Relaxed structures: SmPtSi3

In SmPtSi3, a fraction x of the Sm atoms was replaced by La. Every composition used one cell of 15 atoms with 3 of these sites, and the atoms and the lattice relaxed.

SmPtSi3 (Fmm2), spin-polarized, relaxed in PBE (VASP) (doubtful: the pseudopotential, basis or grid may have caused an error):
{"group": "Fmm2", "cell": {"a": 6.082, "b": 6.088, "c": 9.743}, "sites": [["Pt", "4a", 0, 0, 0.2256], ["Si", "4a", 0, 0, 0.9787], ["Si", "8b", 0.25, 0.25, 0.3391], ["Sm", "4a", 0, 0, 0.5754]]}

LaPtSi3 (Fmm2), relaxed in PBE (VASP):
{"group": "Fmm2", "cell": {"a": 6.183, "b": 6.191, "c": 9.676}, "sites": [["La", "4a", 0, 0, 0.5773], ["Pt", "4a", 0, 0, 0.2269], ["Si", "4a", 0, 0, 0.9748], ["Si", "8b", 0.25, 0.25, 0.3394]]}
